Relaxed structures: Cu2ZnSnSe4

The amount of Ir in Cu2ZnSnSe4 was varied, by putting it in place of one Sn atom in cells of 64 and 40 atoms. In each cell the atoms and the lattice relaxed.

Ir substituting for Sn in Cu2ZnSnSe4 (I-4), 12.5% Ir, spin-polarized, relaxed in r2SCAN:
{"group": "I-4", "cell": {"a": 11.354, "c": 22.73}, "sites": [["Cu", "2a", 0, 0, 0], ["Cu", "2b", 0, 0, 0.5], ["Cu", "4f", 0, 0.5, 0.0001], ["Cu", "8g", 0.0002, 0.7507, 0.3752], ["Cu", "8g", 0.0037, 0.747, 0.8727], ["Cu", "8g", 0.2452, 0.7472, 0.7521], ["Ir", "2d", 0, 0.5, 0.75], ["Se", "8g", 0.1151, 0.3795, 0.9347], ["Se", "8g", 0.1152, 0.878, 0.9344], ["Se", "8g", 0.1164, 0.3801, 0.4346], ["Se", "8g", 0.118, 0.8812, 0.4345], ["Se", "8g", 0.1199, 0.6247, 0.8102], ["Se", "8g", 0.1293, 0.1352, 0.8142], ["Se", "8g", 0.1309, 0.1332, 0.315], ["Se", "8g", 0.1316, 0.6356, 0.315], ["Sn", "2c", 0, 0.5, 0.25], ["Sn", "4e", 0, 0, 0.2504], ["Sn", "8g", 0.2494, 0.7501, 0.5003], ["Zn", "8g", 0.0004, 0.7511, 0.1254], ["Zn", "8g", 0.002, 0.2543, 0.6267]]}

Ir substituting for Sn in Cu2ZnSnSe4 (I-4), 12.5% Ir, spin-polarized, relaxed in PBEsol:
{"group": "I-4", "cell": {"a": 11.272, "c": 22.595}, "sites": [["Cu", "2a", 0, 0, 0], ["Cu", "2b", 0, 0, 0.5], ["Cu", "4f", 0, 0.5, 0.0001], ["Cu", "8g", 0.0002, 0.2491, 0.3752], ["Cu", "8g", 0.0031, 0.7474, 0.8729], ["Cu", "8g", 0.2454, 0.7476, 0.752], ["Ir", "2d", 0, 0.5, 0.75], ["Se", "8g", 0.1127, 0.3808, 0.9341], ["Se", "8g", 0.1131, 0.8793, 0.9338], ["Se", "8g", 0.1142, 0.3812, 0.4341], ["Se", "8g", 0.1157, 0.8824, 0.4339], ["Se", "8g", 0.1193, 0.6255, 0.8101], ["Se", "8g", 0.1302, 0.1375, 0.8143], ["Se", "8g", 0.1321, 0.1349, 0.3153], ["Se", "8g", 0.1322, 0.6376, 0.3155], ["Sn", "2c", 0, 0.5, 0.25], ["Sn", "4e", 0, 0, 0.2504], ["Sn", "8g", 0.2493, 0.75, 0.5003], ["Zn", "8g", 0.0007, 0.7512, 0.1254], ["Zn", "8g", 0.0022, 0.2544, 0.6265]]}

Ir substituting for Sn in Cu2ZnSnSe4 (I-4), 20% Ir, relaxed in r2SCAN:
{"group": "I-4", "cell": {"a": 12.669, "c": 11.336}, "sites": [["Cu", "2b", 0, 0, 0.5], ["Cu", "2d", 0, 0.5, 0.75], ["Cu", "8g", 0.0959, 0.301, 0.0063], ["Cu", "8g", 0.0997, 0.7971, 0.2468], ["Ir", "2c", 0, 0.5, 0.25], ["Se", "8g", 0.0406, 0.1506, 0.3788], ["Se", "8g", 0.0467, 0.6488, 0.1309], ["Se", "8g", 0.0496, 0.64, 0.6175], ["Se", "8g", 0.0612, 0.151, 0.8824], ["Se", "8g", 0.2422, 0.7512, 0.38], ["Sn", "8g", 0.0983, 0.799, 0.7493], ["Zn", "2a", 0, 0, 0], ["Zn", "8g", 0.1009, 0.3035, 0.4956]]}

Ir substituting for Sn in Cu2ZnSnSe4 (I-4), 20% Ir, relaxed in PBEsol:
{"group": "I-4", "cell": {"a": 12.573, "c": 11.275}, "sites": [["Cu", "2b", 0, 0, 0.5], ["Cu", "2d", 0, 0.5, 0.75], ["Cu", "8g", 0.0964, 0.3011, 0.0063], ["Cu", "8g", 0.0998, 0.7976, 0.247], ["Ir", "2c", 0, 0.5, 0.25], ["Se", "8g", 0.0387, 0.1506, 0.3795], ["Se", "8g", 0.0461, 0.6495, 0.1314], ["Se", "8g", 0.0496, 0.6379, 0.6164], ["Se", "8g", 0.0633, 0.1512, 0.8836], ["Se", "8g", 0.2404, 0.751, 0.3805], ["Sn", "8g", 0.0979, 0.799, 0.749], ["Zn", "2a", 0, 0, 0], ["Zn", "8g", 0.1012, 0.3034, 0.4956]]}
